Relaxed structures: CdSn2Te3

One point defect at a time was put into CdSn2Te3: Cd vacancy; Sn vacancy; Te-on-Sn antisite. The perfect cell has 30 atoms. Its lattice was held, and the atoms relaxed.

A neutral Cd vacancy in CdSn2Te3 (I4/mmm), 30-atom cell, relaxed in r2SCAN:
{"group": "I4/m", "cell": {"a": 9.932, "c": 18.754}, "sites": [["Cd", "8h", 0.099, 0.2967, 0.5], ["Sn", "4e", 0, 0, 0.331], ["Sn", "16i", 0.1001, 0.2977, 0.1638], ["Te", "2b", 0, 0, 0.5], ["Te", "4e", 0, 0, 0.1635], ["Te", "8h", 0.1123, 0.3153, 0], ["Te", "16i", 0.1013, 0.3003, 0.3344]]}

A neutral Cd vacancy in CdSn2Te3 (I4/mmm), 30-atom cell, relaxed in PBEsol:
{"group": "I4/m", "cell": {"a": 9.792, "c": 18.532}, "sites": [["Cd", "8h", 0.1014, 0.2978, 0.5], ["Sn", "4e", 0, 0, 0.3306], ["Sn", "16i", 0.1, 0.2981, 0.1647], ["Te", "2b", 0, 0, 0.5], ["Te", "4e", 0, 0, 0.1622], ["Te", "8h", 0.111, 0.3165, 0], ["Te", "16i", 0.101, 0.3004, 0.3344]]}

A neutral Sn vacancy in CdSn2Te3 (I4/mmm), 30-atom cell, relaxed in r2SCAN:
{"group": "I4", "cell": {"a": 9.932, "c": 18.754}, "sites": [["Cd", "2a", 0, 0, 0.6011], ["Cd", "8c", 0.1004, 0.2944, 0.0981], ["Sn", "2a", 0, 0, 0.2612], ["Sn", "8c", 0.0908, 0.3075, 0.4358], ["Sn", "8c", 0.1001, 0.2993, 0.7675], ["Te", "2a", 0, 0, 0.1048], ["Te", "2a", 0, 0, 0.4472], ["Te", "2a", 0, 0, 0.7546], ["Te", "8c", 0.1, 0.3009, 0.9345], ["Te", "8c", 0.1012, 0.3, 0.2641], ["Te", "8c", 0.1077, 0.3091, 0.5993]]}

A neutral Sn vacancy in CdSn2Te3 (I4/mmm), 30-atom cell, relaxed in PBEsol:
{"group": "I4", "cell": {"a": 9.792, "c": 18.532}, "sites": [["Cd", "2a", 0, 0, 0.6009], ["Cd", "8c", 0.1008, 0.2956, 0.0981], ["Sn", "2a", 0, 0, 0.2635], ["Sn", "8c", 0.0906, 0.3074, 0.4348], ["Sn", "8c", 0.0999, 0.2988, 0.7677], ["Te", "2a", 0, 0, 0.1048], ["Te", "2a", 0, 0, 0.4447], ["Te", "2a", 0, 0, 0.7556], ["Te", "8c", 0.1004, 0.2966, 0.9348], ["Te", "8c", 0.1005, 0.3, 0.2641], ["Te", "8c", 0.1053, 0.3077, 0.5996]]}

A neutral Te-on-Sn antisite in CdSn2Te3 (I4/mmm), 30-atom cell, relaxed in r2SCAN:
{"group": "I4", "cell": {"a": 9.932, "c": 18.754}, "sites": [["Cd", "2a", 0, 0, 0.5922], ["Cd", "8c", 0.1022, 0.2938, 0.0984], ["Sn", "2a", 0, 0, 0.2654], ["Sn", "8c", 0.0977, 0.3034, 0.433], ["Sn", "8c", 0.0996, 0.2981, 0.7623], ["Te", "2a", 0, 0, 0.1121], ["Te", "2a", 0, 0, 0.4435], ["Te", "2a", 0, 0, 0.7402], ["Te", "2a", 0, 0, 0.9285], ["Te", "8c", 0.1002, 0.3003, 0.2694], ["Te", "8c", 0.1024, 0.2944, 0.9384], ["Te", "8c", 0.1095, 0.3148, 0.603]]}

A neutral Te-on-Sn antisite in CdSn2Te3 (I4/mmm), 30-atom cell, relaxed in PBEsol:
{"group": "I4", "cell": {"a": 9.792, "c": 18.532}, "sites": [["Cd", "2a", 0, 0, 0.5961], ["Cd", "8c", 0.1018, 0.2989, 0.1004], ["Sn", "2a", 0, 0, 0.265], ["Sn", "8c", 0.0973, 0.3027, 0.4343], ["Sn", "8c", 0.0994, 0.2996, 0.7645], ["Te", "2a", 0, 0, 0.1061], ["Te", "2a", 0, 0, 0.4409], ["Te", "2a", 0, 0, 0.7502], ["Te", "2a", 0, 0, 0.9313], ["Te", "8c", 0.1007, 0.2989, 0.2665], ["Te", "8c", 0.101, 0.2984, 0.9363], ["Te", "8c", 0.106, 0.3089, 0.6005]]}
